Relaxed structures: K2NaRhF6

Films of K2NaRhF6 with (110) faces were cut to different thicknesses. Each has the bulk's composition, and bare surfaces. The in-plane lattice was held at the bulk's, and all atoms relaxed.

K2NaRhF6 (Fm-3m), relaxed in HSE06:
{"group": "Fm-3m", "cell": {"a": 8.404}, "sites": [["F", "24e", 0, 0, 0.2656], ["K", "8c", 0.25, 0.25, 0.25], ["Na", "4a", 0, 0, 0], ["Rh", "4b", 0, 0, 0.5]]}

The (110) surface of K2NaRhF6 (Fm-3m), 5.9 Å film, relaxed in HSE06:
20
Lattice="5.9431 0 0 0 8.4049 0 0 0 18.7407" pbc="T T F"
F 1.537 0 6.756
F 4.406 0 6.756
Na 2.972 4.202 7.8
K 0 1.785 7.987
F 2.972 1.99 8.043
F 2.972 6.415 8.043
K 0 6.62 7.987
Rh 2.972 0 8.058
F 1.376 4.202 9.224
F 4.567 4.202 9.224
F 1.595 0 9.517
F 4.348 0 9.517
F 0 2.213 10.698
Rh 0 4.202 10.682
F 0 6.192 10.698
K 2.972 2.418 10.754
K 2.972 5.987 10.754
Na 0 0 10.94
F 1.435 4.202 11.985
F 4.508 4.202 11.985

The (110) surface of K2NaRhF6 (Fm-3m), 5.9 Å film, relaxed in PBEsol:
20
Lattice="5.9044 0 0 0 8.35 0 0 0 18.7407" pbc="T T F"
F 1.515 0 6.77
F 4.389 0 6.77
Na 2.952 4.175 7.748
K 0 1.755 8.039
K 0 6.595 8.039
Rh 2.952 0 8.08
F 2.952 1.989 8.055
F 2.952 6.361 8.055
F 1.379 4.175 9.2
F 4.525 4.175 9.2
F 1.573 0 9.54
F 4.332 0 9.54
F 0 2.186 10.685
K 2.952 2.42 10.702
Rh 0 4.175 10.661
K 2.952 5.93 10.702
F 0 6.164 10.685
Na 0 0 10.993
F 1.437 4.175 11.971
F 4.468 4.175 11.971

The (110) surface of K2NaRhF6 (Fm-3m), 5.9 Å film, relaxed in r2SCAN:
20
Lattice="5.8916 0 0 0 8.3319 0 0 0 18.7407" pbc="T T F"
F 1.505 0 6.756
F 4.387 0 6.756
Na 2.946 4.166 7.748
K 0 1.772 8.034
F 2.946 1.995 8.044
F 2.946 6.337 8.044
K 0 6.56 8.034
Rh 2.946 0 8.066
F 1.381 4.166 9.205
F 4.511 4.166 9.205
F 1.565 0 9.536
F 4.327 0 9.536
F 0 2.171 10.697
K 2.946 2.394 10.707
Rh 0 4.166 10.675
K 2.946 5.938 10.707
F 0 6.161 10.697
Na 0 0 10.992
F 1.441 4.166 11.985
F 4.451 4.166 11.985

The (110) surface of K2NaRhF6 (Fm-3m), 8.9 Å film, relaxed in HSE06:
30
Lattice="5.9431 0 0 0 8.4049 0 0 0 21.6929" pbc="T T F"
F 1.525 0 6.604
F 4.418 0 6.604
Rh 2.972 0 7.892
K 0 1.763 7.867
F 2.972 1.997 7.925
F 2.972 6.408 7.925
K 0 6.642 7.867
Na 2.972 4.202 8.003
F 1.553 0 9.304
F 4.39 0 9.304
F 1.352 4.202 9.411
F 4.591 4.202 9.411
Na 0 0 10.846
K 2.972 2.009 10.846
F 0 2.235 10.846
Rh 0 4.202 10.846
F 0 6.17 10.846
K 2.972 6.396 10.846
F 1.352 4.202 12.281
F 4.591 4.202 12.281
F 1.553 0 12.389
F 4.39 0 12.389
Na 2.972 4.202 13.69
Rh 2.972 0 13.801
K 0 1.763 13.826
F 2.972 1.997 13.768
F 2.972 6.408 13.768
K 0 6.642 13.826
F 1.525 0 15.089
F 4.418 0 15.089

The (110) surface of K2NaRhF6 (Fm-3m), 8.9 Å film, relaxed in PBEsol:
30
Lattice="5.9044 0 0 0 8.35 0 0 0 21.6929" pbc="T T F"
F 1.497 0 6.626
F 4.407 0 6.626
Rh 2.952 0 7.915
K 0 1.742 7.92
F 2.952 1.994 7.947
F 2.952 6.356 7.947
K 0 6.608 7.92
Na 2.952 4.175 7.981
F 1.532 0 9.326
F 4.373 0 9.326
F 1.346 4.175 9.402
F 4.558 4.175 9.402
Na 0 0 10.846
K 2.952 2.001 10.846
F 0 2.205 10.846
Rh 0 4.175 10.846
F 0 6.145 10.846
K 2.952 6.349 10.846
F 1.346 4.175 12.291
F 4.558 4.175 12.291
F 1.532 0 12.367
F 4.373 0 12.367
F 2.952 1.994 13.746
Na 2.952 4.175 13.712
F 2.952 6.356 13.746
Rh 2.952 0 13.778
K 0 1.742 13.773
K 0 6.608 13.773
F 1.497 0 15.067
F 4.407 0 15.067

The (110) surface of K2NaRhF6 (Fm-3m), 8.9 Å film, relaxed in r2SCAN:
30
Lattice="5.8916 0 0 0 8.3319 0 0 0 21.6929" pbc="T T F"
F 1.487 0 6.626
F 4.404 0 6.626
Rh 2.946 0 7.916
K 0 1.762 7.937
K 0 6.57 7.937
F 2.946 2.001 7.953
Na 2.946 4.166 7.966
F 2.946 6.331 7.953
F 1.527 0 9.336
F 4.364 0 9.336
F 1.354 4.166 9.401
F 4.537 4.166 9.401
Na 0 0 10.846
K 2.946 2.006 10.846
F 0 2.191 10.846
Rh 0 4.166 10.846
F 0 6.141 10.846
K 2.946 6.326 10.846
F 1.354 4.166 12.292
F 4.537 4.166 12.292
F 1.527 0 12.356
F 4.364 0 12.356
F 2.946 2.001 13.74
Na 2.946 4.166 13.727
F 2.946 6.331 13.74
Rh 2.946 0 13.777
K 0 1.762 13.756
K 0 6.57 13.756
F 1.487 0 15.067
F 4.404 0 15.067

The (110) surface of K2NaRhF6 (Fm-3m), 11.8 Å film, relaxed in HSE06:
40
Lattice="5.9431 0 0 0 8.4049 0 0 0 24.6451" pbc="T T F"
F 1.529 0 6.65
F 4.414 0 6.65
Rh 2.972 0 7.943
K 0 1.762 7.914
Na 2.972 4.202 7.914
K 0 6.643 7.914
F 2.972 1.994 7.965
F 2.972 6.411 7.965
F 1.352 4.202 9.313
F 4.591 4.202 9.313
F 1.559 0 9.367
F 4.384 0 9.367
Rh 0 4.202 10.743
K 2.972 2.048 10.817
F 0 2.233 10.767
F 0 6.172 10.767
K 2.972 6.357 10.817
Na 0 0 10.942
F 1.391 4.202 12.14
F 4.553 4.202 12.14
F 1.581 0 12.505
F 4.362 0 12.505
Na 2.972 4.202 13.703
K 0 2.155 13.828
K 0 6.25 13.828
Rh 2.972 0 13.902
F 2.972 1.97 13.878
F 2.972 6.435 13.878
F 1.62 0 15.333
F 4.324 0 15.333
F 1.412 4.202 15.278
F 4.531 4.202 15.278
Na 0 0 16.731
F 0 2.209 16.68
K 2.972 2.441 16.731
Rh 0 4.202 16.702
K 2.972 5.964 16.731
F 0 6.196 16.68
F 1.442 4.202 17.995
F 4.501 4.202 17.995

The (110) surface of K2NaRhF6 (Fm-3m), 11.8 Å film, relaxed in PBEsol:
40
Lattice="5.9044 0 0 0 8.35 0 0 0 24.6451" pbc="T T F"
F 1.504 0 6.688
F 4.4 0 6.688
Na 2.952 4.175 7.882
Rh 2.952 0 7.984
K 0 1.74 7.982
F 2.952 1.992 8.002
F 2.952 6.358 8.002
K 0 6.61 7.982
F 1.351 4.175 9.298
F 4.554 4.175 9.298
F 1.537 0 9.407
F 4.367 0 9.407
Rh 0 4.175 10.734
K 2.952 2.04 10.807
F 0 2.203 10.76
F 0 6.147 10.76
K 2.952 6.31 10.807
Na 0 0 10.973
F 1.387 4.175 12.136
F 4.517 4.175 12.136
F 1.565 0 12.509
F 4.339 0 12.509
Na 2.952 4.175 13.672
K 0 2.135 13.838
K 0 6.215 13.838
Rh 2.952 0 13.911
F 2.952 1.972 13.885
F 2.952 6.378 13.885
F 1.415 4.175 15.238
F 4.489 4.175 15.238
F 1.602 0 15.347
F 4.303 0 15.347
F 0 2.183 16.643
F 0 6.167 16.643
K 2.952 2.435 16.663
Rh 0 4.175 16.661
K 2.952 5.915 16.663
Na 0 0 16.763
F 1.448 4.175 17.957
F 4.456 4.175 17.957

The (110) surface of K2NaRhF6 (Fm-3m), 11.8 Å film, relaxed in r2SCAN:
40
Lattice="5.8916 0 0 0 8.3319 0 0 0 24.6451" pbc="T T F"
F 1.494 0 6.684
F 4.398 0 6.684
Na 2.946 4.166 7.881
Rh 2.946 0 7.981
K 0 1.758 7.991
F 2.946 1.998 8.005
F 2.946 6.334 8.005
K 0 6.574 7.991
F 1.358 4.166 9.309
F 4.534 4.166 9.309
F 1.532 0 9.414
F 4.36 0 9.414
Rh 0 4.166 10.747
K 2.946 2.041 10.821
F 0 2.189 10.777
F 0 6.143 10.777
K 2.946 6.291 10.821
Na 0 0 10.964
F 1.393 4.166 12.15
F 4.499 4.166 12.15
F 1.553 0 12.495
F 4.339 0 12.495
Na 2.946 4.166 13.681
K 0 2.125 13.824
K 0 6.207 13.824
Rh 2.946 0 13.898
F 2.946 1.977 13.869
F 2.946 6.355 13.869
F 1.414 4.166 15.231
F 4.477 4.166 15.231
F 1.588 0 15.336
F 4.304 0 15.336
F 0 2.168 16.64
F 0 6.164 16.64
K 2.946 2.408 16.655
Rh 0 4.166 16.664
K 2.946 5.924 16.655
Na 0 0 16.765
F 1.452 4.166 17.961
F 4.44 4.166 17.961
